Ti2AgPdGa2 (P-6m2)

This crystal was built from Ti2PtPdGa2 (P-6m2) by replacing Pt by Ag.

r2SCAN: meta-GGA DFT (our DFT code), gave the structure
PBEsol: plane-wave DFT (our DFT code), relaxed for itself

Computing times, on virtual CPUs of a shared AMD EPYC server
Method | k-points | One run
r2SCAN (our DFT code) | 9×9×7 | 38 s on 1 CPU
PBEsol (our DFT code) | 9×9×7 | 28 s on 1 CPU
SCAN (VASP) | 9×9×7 | not given
TM (VASP) | 9×9×7 | not given
HSE06 (our DFT code) | 7×7×6 | 40 s on 4 CPUs
PBEsol+DMFT (w2dynamics) | 14×14×10 | not given
One run is the wall time to compute the 6-atom cell from scratch, at fixed geometry with those k-points, plus any analysis of its bands, orbitals and charges, which differs between methods. DMFT's k-points and times are for primitive cells, which can have fewer atoms, and one run covers its bands and all the iterations of its loop.

The plasma energy is the unscreened one, from the bands' slopes on the Fermi surface, which was sampled on a fine grid of its own, and not on the k-mesh. It is not the plasmon's energy, which is shifted by transitions between bands. Among metals that have been measured, Drude fits to optical data mostly come within 10% of such values for simple and noble metals. They are up to about 40% lower for transition metals and their compounds, and lower still for strongly correlated ones. The mean over directions is a root mean square, and can be far from the value in any one direction: here the values in the basal plane and along c differ by a factor of up to 2.3. The resistivity is only the part that phonons cause in a perfect, ordered crystal, by the Boltzmann equation with harmonic phonons and no thermal expansion. In tests, half of 74 compounds measured 1.1 to 2 times r2SCAN's value, or 1.2 to 2.1 times PBEsol's, in part from their defects. A quarter measured more, carbides often several times as much, and a few about a third less than was computed. With a mean free path under about 3 nm a real metal's resistivity begins to saturate. That is left out, and may be why PBEsol puts titanium's and vanadium's about 25% high. Vanadium's is 60% high in r2SCAN, which makes its coupling too strong. The mean over directions is the inverse of the mean conductivity, and is near a polycrystal's value.

Property | r2SCAN | PBEsol
Formation energy (eV/atom) | −0.415 | −0.451
Volume per atom (Å³) | 15.67 | 15.33
Resistivity from phonons at 300 K (mean over directions), in μΩ cm | 39.5 | 33.6
Drude plasma energy (mean over directions), in eV | 4.74 | 4.62

It has no band gap in r2SCAN, and the states at the Fermi level are mainly Ti d. It has none in HSE06 either. Dynamical mean-field theory (PBEsol+DMFT in w2dynamics; U = 5.1 eV and J = 0.7 eV on Pd d; U = 3.7 eV and J = 0.57 eV on Ti d) describes the paramagnet at 600 K. Such results depend on U and J. The paramagnet is a Fermi liquid. It has a mass enhancement of 1.3 and no large unscreened d moment.

At 0 K, r2SCAN finds no imaginary vibration in a supercell of 192 atoms.

The crystal is hexagonal (P-6m2). Its primitive cell in fractional coordinates:
a, b, c = 4.416, 4.416, 5.568 Å; α, β, γ = 90°, 90°, 120°
Ti 0 0 0.2433
Ti 0 0 0.7567
Ga 0.3333 0.6667 0.5
Ga 0.6667 0.3333 0
Pd 0.3333 0.6667 0
Ag 0.6667 0.3333 0.5